Relaxed structures: AgCuAl2Se4

The amount of Zn in AgCuAl2Se4 was varied, by putting it in place of one Al atom in cells of 40 and 16 atoms. In each cell the atoms and the lattice relaxed.

Zn substituting for Al in AgCuAl2Se4 (I-42m), 10% Zn, relaxed in r2SCAN:
{"group": "I-4", "cell": {"a": 12.527, "c": 11.75}, "sites": [["Ag", "2c", 0, 0.5, 0.25], ["Ag", "8g", 0.0993, 0.2012, 0.749], ["Al", "2a", 0, 0, 0], ["Al", "8g", 0.0992, 0.7004, 0.5035], ["Al", "8g", 0.1014, 0.7004, 0.0008], ["Cu", "2d", 0, 0.5, 0.75], ["Cu", "8g", 0.1023, 0.1991, 0.2504], ["Se", "8g", 0.0409, 0.8471, 0.1191], ["Se", "8g", 0.0447, 0.359, 0.8824], ["Se", "8g", 0.0527, 0.3402, 0.3815], ["Se", "8g", 0.0601, 0.8502, 0.6202], ["Se", "8g", 0.2404, 0.2484, 0.1169], ["Zn", "2b", 0, 0, 0.5]]}

Zn substituting for Al in AgCuAl2Se4 (I-42m), 10% Zn, relaxed in PBEsol:
{"group": "I-4", "cell": {"a": 12.5, "c": 11.571}, "sites": [["Ag", "2c", 0, 0.5, 0.25], ["Ag", "8g", 0.0991, 0.2013, 0.7497], ["Al", "2a", 0, 0, 0], ["Al", "8g", 0.0989, 0.701, 0.5034], ["Al", "8g", 0.1014, 0.7003, 0.0009], ["Cu", "2d", 0, 0.5, 0.75], ["Cu", "8g", 0.1023, 0.1991, 0.25], ["Se", "8g", 0.041, 0.8471, 0.1218], ["Se", "8g", 0.0451, 0.3591, 0.88], ["Se", "8g", 0.0527, 0.3403, 0.3786], ["Se", "8g", 0.0592, 0.8514, 0.6223], ["Se", "8g", 0.241, 0.2486, 0.1197], ["Zn", "2b", 0, 0, 0.5]]}

Zn substituting for Al in AgCuAl2Se4 (I-42m), 25% Zn, relaxed in r2SCAN:
16
Lattice="-2.7955 -2.7939 -5.8885 -2.7955 -2.7939 5.8885 -5.6016 5.5983 0" pbc="T T T"
Al -8.395 0.008 -2.88
Zn -5.599 2.802 -2.939
Se -4.102 -1.469 -1.567
Se -7.101 1.482 -1.518
Cu -8.366 -2.767 -0.002
Cu -2.822 -2.815 -0.002
Ag -11.18 0.017 0
Ag -5.609 -0.001 0
Se -4.124 -4.089 1.535
Se -7.063 -1.493 1.535
Se -4.114 1.499 1.552
Se -7.084 4.105 1.552
Al -5.594 -2.791 2.88
Al -2.798 0.003 2.94
Se -4.29 -1.32 4.322
Se -6.892 1.328 4.37

Zn substituting for Al in AgCuAl2Se4 (I-42m), 25% Zn, relaxed in PBEsol:
16
Lattice="-2.7839 -2.7818 -5.8185 -2.7839 -2.7818 5.8185 -5.5762 5.572 0" pbc="T T T"
Zn -5.574 2.788 -2.9
Al -8.358 0.006 -2.846
Se -4.083 -1.464 -1.519
Se -7.056 1.475 -1.477
Ag -5.558 -5.547 -0.001
Cu -8.334 -2.757 -0.002
Cu -2.806 -2.803 -0.002
Ag -5.582 -0.012 -0.001
Se -4.099 -4.083 1.498
Se -7.041 -1.476 1.498
Se -4.1 1.488 1.5
Se -7.048 4.088 1.5
Al -5.57 -2.78 2.845
Al -2.786 0.002 2.902
Se -4.273 -1.313 4.3
Se -6.876 1.32 4.342
